Relaxed structures: LaYO3

The amount of Ba in LaYO3 was varied, by putting it in place of one Y atom in cells of 40 and 20 atoms. In each cell the atoms and the lattice relaxed.

Ba substituting for Y in LaYO3 (Pnma), 12.5% Ba, spin-polarized, relaxed in HSE06:
40
Lattice="-6.0881 -0.0195 -5.9028 6.1486 -0.0354 -5.9661 0.0109 -8.6809 -0.0403" pbc="T T T"
Ba -0.015 -8.708 -11.808
O 0.625 -2.352 -10.906
O -1.369 -7.537 -10.077
O -1.069 -4.599 -9.91
La 0.232 -6.266 -8.898
Y 3.074 -0.131 -8.862
Y -3.1 -4.259 -8.782
La -0.26 -2.418 -8.767
O 2.67 -6.724 -8.175
O -3.445 -6.376 -8.09
O 1.223 -4.037 -7.751
O 1.314 -0.891 -7.735
O 4.27 -1.083 -7.276
O -1.784 -0.5 -7.166
O -1.776 -3.639 -7.095
O 4.224 -4.207 -7.017
O -0.32 -6.533 -6.643
La 2.758 -2.41 -6.113
Y 0.112 -0.067 -6.04
La -2.681 -6.709 -5.873
La 3.277 -6.321 -5.86
Y -0.068 -4.363 -5.867
Y -5.966 -4.239 -5.865
La -3.235 -2.001 -5.937
O 0.42 -2.204 -5.267
O -3.797 -8.488 -4.976
O 1.86 -7.938 -4.894
O -4.339 -5.277 -4.732
O 1.843 -4.823 -4.732
O -1.279 -5.252 -4.234
O -1.04 -8.385 -4.131
O 3.473 -2.04 -3.866
O -2.549 -2.428 -3.765
La 0.389 -6.731 -3.254
Y 3.138 -8.631 -3.124
Y -2.989 -4.515 -3.058
La -0.217 -1.94 -2.975
O 1.13 -0.239 -2.163
O 1.299 -3.38 -1.688
O -0.578 -6.186 -0.986

Ba substituting for Y in LaYO3 (Pnma), 12.5% Ba, spin-polarized, relaxed in PBEsol:
40
Lattice="-6.0759 0.0131 -5.865 6.107 -0.0311 -5.8975 0.0309 -8.6158 -0.0133" pbc="T T T"
Ba -0.011 -8.629 -11.613
O 0.619 -2.356 -10.83
O -1.359 -7.457 -9.95
O -1.089 -4.566 -9.849
La 0.259 -6.174 -8.801
Y 3.036 -0.097 -8.772
La -0.293 -2.371 -8.683
O 2.658 -6.617 -8.093
O -3.402 -6.323 -8.041
O 1.153 -3.999 -7.712
O 1.274 -0.857 -7.673
O 4.238 -0.987 -7.18
O -1.79 -0.489 -7.106
O -1.786 -3.61 -7.023
O 4.125 -4.015 -6.929
O -0.335 -6.461 -6.569
La 2.729 -2.357 -6.021
Y 0.1 -0.027 -5.965
Y -5.989 -4.268 -5.895
La -3.243 -1.988 -5.919
La -2.667 -6.594 -5.81
La 3.341 -6.255 -5.818
Y -0.053 -4.319 -5.789
O 0.374 -2.164 -5.193
O -3.755 -8.403 -4.933
O 1.887 -7.871 -4.827
O -4.299 -5.187 -4.695
O 1.892 -4.718 -4.744
O -1.259 -5.165 -4.149
O -1.034 -8.299 -4.044
O 3.475 -2.029 -3.792
O -2.575 -2.331 -3.715
Y 3.118 -8.555 -3.054
La 0.347 -6.659 -3.074
Y -2.984 -4.412 -3.006
Y 2.985 -4.222 -2.875
La -0.267 -1.949 -2.919
O 1.111 -0.278 -2.099
O 1.271 -3.409 -1.711
O -0.449 -6.302 -0.91

Ba substituting for Y in LaYO3 (Pnma), 12.5% Ba, spin-polarized, relaxed in r2SCAN:
40
Lattice="-6.117 -0.0165 -5.9246 6.1668 -0.0339 -5.9767 0.012 -8.6646 -0.0371" pbc="T T T"
Ba -0.02 -8.674 -11.838
O 0.611 -2.343 -10.942
O -1.381 -7.529 -10.088
O -1.082 -4.6 -9.945
La 0.234 -6.269 -8.92
Y 3.081 -0.129 -8.891
Y -3.112 -4.256 -8.819
La -0.274 -2.397 -8.79
O 2.685 -6.694 -8.203
O -3.46 -6.381 -8.12
O 1.223 -4.017 -7.775
O 1.301 -0.865 -7.764
O 4.273 -1.067 -7.282
O -1.797 -0.498 -7.184
O -1.79 -3.645 -7.112
O 4.24 -4.157 -7.045
O -0.312 -6.517 -6.653
La 2.758 -2.39 -6.115
La -3.259 -2.001 -5.968
Y 0.105 -0.06 -6.047
La -2.688 -6.685 -5.89
La 3.294 -6.319 -5.879
Y -0.065 -4.353 -5.884
Y -5.997 -4.248 -5.891
O 0.408 -2.196 -5.277
O -3.813 -8.461 -4.996
O 1.876 -7.94 -4.91
O -4.354 -5.257 -4.751
O 1.857 -4.804 -4.754
O -1.278 -5.212 -4.231
O -1.051 -8.354 -4.137
O 3.478 -2.049 -3.86
O -2.586 -2.395 -3.77
La 0.374 -6.707 -3.236
Y 3.14 -8.613 -3.12
Y -3.015 -4.492 -3.069
La -0.232 -1.964 -2.971
O 1.127 -0.267 -2.167
O 1.302 -3.402 -1.698
O -0.571 -6.2 -0.975

Ba substituting for Y in LaYO3 (Pnma), 12.5% Ba, spin-polarized, relaxed in r2SCAN+D3(BJ)-ATM:
40
Lattice="-6.1072 -0.0166 -5.914 6.1548 -0.0329 -5.9639 0.0112 -8.6324 -0.0366" pbc="T T T"
Ba -0.019 -8.636 -11.814
O 0.605 -2.329 -10.921
O -1.381 -7.503 -10.065
O -1.082 -4.585 -9.926
La 0.236 -6.253 -8.902
Y 3.076 -0.128 -8.878
Y -3.105 -4.242 -8.806
La -0.278 -2.382 -8.77
O 2.678 -6.665 -8.187
O -3.454 -6.364 -8.106
O 1.221 -3.997 -7.757
O 1.296 -0.857 -7.75
O 4.264 -1.055 -7.264
O -1.789 -0.504 -7.175
O -1.792 -3.638 -7.096
O 4.236 -4.129 -7.035
O -0.309 -6.493 -6.638
La 2.751 -2.374 -6.103
La -3.259 -1.996 -5.963
Y 0.103 -0.06 -6.032
La -2.682 -6.651 -5.879
La 3.286 -6.301 -5.868
Y -0.063 -4.335 -5.872
Y -5.992 -4.234 -5.88
O 0.406 -2.188 -5.262
O -3.807 -8.425 -4.991
O 1.876 -7.919 -4.904
O -4.349 -5.238 -4.742
O 1.852 -4.791 -4.743
O -1.275 -5.184 -4.219
O -1.052 -8.319 -4.128
O -2.588 -2.378 -3.762
O 3.469 -2.048 -3.849
La 0.372 -6.678 -3.226
Y 3.131 -8.582 -3.111
Y -3.013 -4.47 -3.061
La -0.236 -1.966 -2.961
O 1.124 -0.273 -2.161
O 1.299 -3.395 -1.694
O -0.572 -6.183 -0.973

Ba substituting for Y in LaYO3 (Pnma), 25% Ba, spin-polarized, relaxed in HSE06:
20
Lattice="0.0768 0.0027 6.0033 6.1374 -0.1185 0.0804 -0.1701 8.7815 0.0032" pbc="T T T"
Ba 0.044 0.162 0.104
Y 5.913 4.398 0.169
O 2.632 0.35 0.873
O 0.366 6.483 0.91
O 1.57 3.678 1.268
O 4.669 3.667 1.89
O 3.376 6.501 2.175
O 5.344 0.226 2.711
Y 2.899 4.48 2.972
Y 2.902 8.719 2.991
La 0.129 2.594 3.122
La 5.74 6.496 3.231
O 2.484 2.102 3.752
O 0.948 4.748 4.125
O 1.353 7.79 4.22
O 4.318 7.956 4.565
O 4.054 4.937 4.9
O 5.497 2.356 5.35
La 2.694 6.711 5.932
La 3.205 2.437 5.97

Ba substituting for Y in LaYO3 (Pnma), 25% Ba, spin-polarized, relaxed in PBEsol:
20
Lattice="0.0701 -0.0066 5.98 6.0856 -0.1148 0.0741 -0.1646 8.711 -0.0103" pbc="T T T"
Ba 0.043 0.177 0.118
Y 5.866 4.367 0.141
O 2.613 0.34 0.877
O 0.367 6.441 0.903
O 1.542 3.639 1.257
O 4.608 3.612 1.835
O 3.351 6.452 2.175
O 5.321 0.227 2.634
Y 3.073 -0.044 2.987
Y 2.869 4.427 2.96
La 0.121 2.542 3.076
La 5.68 6.459 3.207
O 2.48 2.095 3.721
O 0.934 4.722 4.095
O 1.336 7.749 4.21
O 4.246 7.845 4.593
O 4.015 4.877 4.871
O 5.452 2.326 5.29
La 3.181 2.412 5.95
La 2.678 6.652 5.909

Ba substituting for Y in LaYO3 (Pnma), 25% Ba, spin-polarized, relaxed in r2SCAN:
20
Lattice="0.0721 -0.0041 6.0209 6.1454 -0.121 0.0759 -0.1738 8.7862 -0.0066" pbc="T T T"
Ba 0.037 0.172 0.118
Y 5.919 4.4 0.154
O 2.636 0.346 0.876
O 0.357 6.491 0.908
O 1.567 3.683 1.262
O 4.671 3.66 1.876
O 3.369 6.501 2.178
O 5.352 0.222 2.7
Y 3.079 -0.063 2.997
Y 2.9 4.469 2.976
La 0.124 2.579 3.117
La 5.739 6.494 3.234
O 2.499 2.104 3.743
O 0.961 4.757 4.143
O 1.341 7.803 4.228
O 4.296 7.939 4.593
O 4.066 4.926 4.9
O 5.504 2.348 5.345
La 2.684 6.698 5.941
La 3.205 2.431 5.981

Ba substituting for Y in LaYO3 (Pnma), 25% Ba, spin-polarized, relaxed in r2SCAN+D3(BJ)-ATM:
20
Lattice="0.071 -0.0066 6.0104 6.1302 -0.1212 0.0748 -0.1741 8.7589 -0.0101" pbc="T T T"
Ba 0.034 0.173 0.125
Y 5.904 4.387 0.151
O 2.63 0.343 0.871
O 0.355 6.474 0.907
O 1.563 3.672 1.257
O 4.658 3.644 1.867
O 3.36 6.481 2.172
O 5.34 0.216 2.696
Y 3.069 -0.064 2.99
Y 2.892 4.451 2.967
La 0.123 2.564 3.108
La 5.723 6.47 3.227
O 2.496 2.098 3.729
O 0.964 4.743 4.139
O 1.333 7.782 4.22
O 4.282 7.916 4.584
O 4.059 4.908 4.887
O 5.491 2.336 5.331
La 2.674 6.672 5.926
La 3.195 2.42 5.967
